Relaxed structures: AgGaSe2

Superlattices of AgGaSe2 and AgGaS2 were built with (001) interfaces. Each has n planes of Se and then n of S, and n was varied. Each stands free: its atoms and lattice relaxed, so the two kinds of layer share one in-plane lattice. The two pure crystals are given unstrained, in the same structure.

AgGaSe2 (P-4m2), relaxed in HSE06 (our DFT code):
{"group": "P-4m2", "cell": {"a": 3.969, "c": 6.367}, "sites": [["Ag", "1a", 0, 0, 0], ["Ga", "1c", 0.5, 0.5, 0.5], ["Se", "2g", 0, 0.5, 0.2768]]}

AgGaSe2 (P-4m2), relaxed in LDA (VASP):
{"group": "P-4m2", "cell": {"a": 3.936, "c": 6.088}, "sites": [["Ag", "1a", 0, 0, 0], ["Ga", "1c", 0.5, 0.5, 0.5], ["Se", "2g", 0, 0.5, 0.2678]]}

AgGaSe2 (P-4m2), relaxed in optPBE-vdW (VASP):
{"group": "P-4m2", "cell": {"a": 4.032, "c": 6.418}, "sites": [["Ag", "1a", 0, 0, 0], ["Ga", "1c", 0.5, 0.5, 0.5], ["Se", "2g", 0, 0.5, 0.2731]]}

AgGaSe2 (P-4m2), relaxed in TPSS (VASP):
{"group": "P-4m2", "cell": {"a": 3.993, "c": 6.386}, "sites": [["Ag", "1a", 0, 0, 0], ["Ga", "1c", 0.5, 0.5, 0.5], ["Se", "2g", 0, 0.5, 0.2744]]}

AgGaSeS (Pmm2), 1 + 1 superlattice, relaxed in PBEsol (our DFT code):
{"group": "Pmm2", "cell": {"a": 3.786, "b": 3.926, "c": 6.067}, "sites": [["Ag", "1a", 0, 0, 0.0198], ["Ga", "1d", 0.5, 0.5, 0.4892], ["S", "1b", 0, 0.5, 0.2677], ["Se", "1c", 0.5, 0, 0.7233]]}

AgGaSeS (Pmm2), 1 + 1 superlattice, relaxed in r2SCAN (our DFT code):
{"group": "Pmm2", "cell": {"a": 3.788, "b": 3.912, "c": 6.232}, "sites": [["Ag", "1a", 0, 0, 0.0174], ["Ga", "1d", 0.5, 0.5, 0.4897], ["S", "1b", 0, 0.5, 0.2749], ["Se", "1c", 0.5, 0, 0.718]]}

AgGaSeS (Pmm2), 1 + 1 superlattice, relaxed in LDA (VASP):
{"group": "Pmm2", "cell": {"a": 3.754, "b": 3.899, "c": 5.978}, "sites": [["Ag", "1a", 0, 0, 0.0202], ["Ga", "1d", 0.5, 0.5, 0.4891], ["S", "1b", 0, 0.5, 0.2661], ["Se", "1c", 0.5, 0, 0.7246]]}

AgGaSeS (Pmm2), 1 + 1 superlattice, relaxed in optPBE-vdW (VASP):
{"group": "Pmm2", "cell": {"a": 3.846, "b": 3.987, "c": 6.301}, "sites": [["Ag", "1a", 0, 0, 0.0182], ["Ga", "1d", 0.5, 0.5, 0.4895], ["S", "1b", 0, 0.5, 0.2727], ["Se", "1c", 0.5, 0, 0.7196]]}

AgGaSeS (Pmm2), 1 + 1 superlattice, relaxed in TPSS (VASP):
{"group": "Pmm2", "cell": {"a": 3.813, "b": 3.952, "c": 6.268}, "sites": [["Ag", "1a", 0, 0, 0.0179], ["Ga", "1d", 0.5, 0.5, 0.4898], ["S", "1b", 0, 0.5, 0.2739], ["Se", "1c", 0.5, 0, 0.7185]]}

AgGaSeS (P-4m2), 2 + 2 superlattice, relaxed in PBEsol (our DFT code):
{"group": "P-4m2", "cell": {"a": 3.856, "c": 12.133}, "sites": [["Ag", "2e", 0, 0, 0.2358], ["Ga", "1b", 0.5, 0.5, 0], ["Ga", "1c", 0.5, 0.5, 0.5], ["S", "2g", 0, 0.5, 0.8932], ["Se", "2g", 0, 0.5, 0.3795]]}

AgGaSeS (P-4m2), 2 + 2 superlattice, relaxed in r2SCAN (our DFT code):
{"group": "P-4m2", "cell": {"a": 3.849, "c": 12.465}, "sites": [["Ag", "2e", 0, 0, 0.2371], ["Ga", "1b", 0.5, 0.5, 0], ["Ga", "1c", 0.5, 0.5, 0.5], ["S", "2g", 0, 0.5, 0.8959], ["Se", "2g", 0, 0.5, 0.3829]]}

AgGaSeS (Pmm2), 3 + 3 superlattice, relaxed in HSE06 (our DFT code):
{"group": "Pmm2", "cell": {"a": 3.844, "b": 3.885, "c": 18.753}, "sites": [["Ag", "1a", 0, 0, 0.0127], ["Ag", "1a", 0, 0, 0.3297], ["Ag", "1a", 0, 0, 0.6631], ["Ga", "1d", 0.5, 0.5, 0.1706], ["Ga", "1d", 0.5, 0.5, 0.4887], ["Ga", "1d", 0.5, 0.5, 0.8374], ["S", "1b", 0, 0.5, 0.1011], ["S", "1b", 0, 0.5, 0.4187], ["S", "1c", 0.5, 0, 0.239], ["Se", "1b", 0, 0.5, 0.7592], ["Se", "1c", 0.5, 0, 0.5654], ["Se", "1c", 0.5, 0, 0.9144]]}

AgGaSeS (Pmm2), 3 + 3 superlattice, relaxed in PBEsol (our DFT code):
{"group": "Pmm2", "cell": {"a": 3.832, "b": 3.879, "c": 18.207}, "sites": [["Ag", "1a", 0, 0, 0.0143], ["Ag", "1a", 0, 0, 0.3294], ["Ag", "1a", 0, 0, 0.6628], ["Ga", "1d", 0.5, 0.5, 0.171], ["Ga", "1d", 0.5, 0.5, 0.4877], ["Ga", "1d", 0.5, 0.5, 0.8378], ["S", "1b", 0, 0.5, 0.0991], ["S", "1b", 0, 0.5, 0.4153], ["S", "1c", 0.5, 0, 0.2414], ["Se", "1b", 0, 0.5, 0.7568], ["Se", "1c", 0.5, 0, 0.567], ["Se", "1c", 0.5, 0, 0.9175]]}

AgGaSeS (Pmm2), 3 + 3 superlattice, relaxed in r2SCAN (our DFT code):
{"group": "Pmm2", "cell": {"a": 3.828, "b": 3.87, "c": 18.704}, "sites": [["Ag", "1a", 0, 0, 0.0131], ["Ag", "1a", 0, 0, 0.3296], ["Ag", "1a", 0, 0, 0.663], ["Ga", "1d", 0.5, 0.5, 0.1707], ["Ga", "1d", 0.5, 0.5, 0.4884], ["Ga", "1d", 0.5, 0.5, 0.8375], ["S", "1b", 0, 0.5, 0.1008], ["S", "1b", 0, 0.5, 0.418], ["S", "1c", 0.5, 0, 0.2395], ["Se", "1b", 0, 0.5, 0.7589], ["Se", "1c", 0.5, 0, 0.5656], ["Se", "1c", 0.5, 0, 0.915]]}

AgGaS2 (P-4m2), relaxed in HSE06 (our DFT code):
{"group": "P-4m2", "cell": {"a": 3.755, "c": 6.152}, "sites": [["Ag", "1a", 0, 0, 0], ["Ga", "1c", 0.5, 0.5, 0.5], ["S", "2g", 0, 0.5, 0.2833]]}

AgGaS2 (P-4m2), relaxed in PBEsol (our DFT code):
{"group": "P-4m2", "cell": {"a": 3.741, "c": 5.977}, "sites": [["Ag", "1a", 0, 0, 0], ["Ga", "1c", 0.5, 0.5, 0.5], ["S", "2g", 0, 0.5, 0.2759]]}

AgGaS2 (P-4m2), relaxed in optPBE-vdW (VASP):
{"group": "P-4m2", "cell": {"a": 3.791, "c": 6.212}, "sites": [["Ag", "1a", 0, 0, 0], ["Ga", "1c", 0.5, 0.5, 0.5], ["S", "2g", 0, 0.5, 0.2809]]}

AgGaS2 (P-4m2), relaxed in TPSS (VASP):
{"group": "P-4m2", "cell": {"a": 3.763, "c": 6.183}, "sites": [["Ag", "1a", 0, 0, 0], ["Ga", "1c", 0.5, 0.5, 0.5], ["S", "2g", 0, 0.5, 0.2817]]}
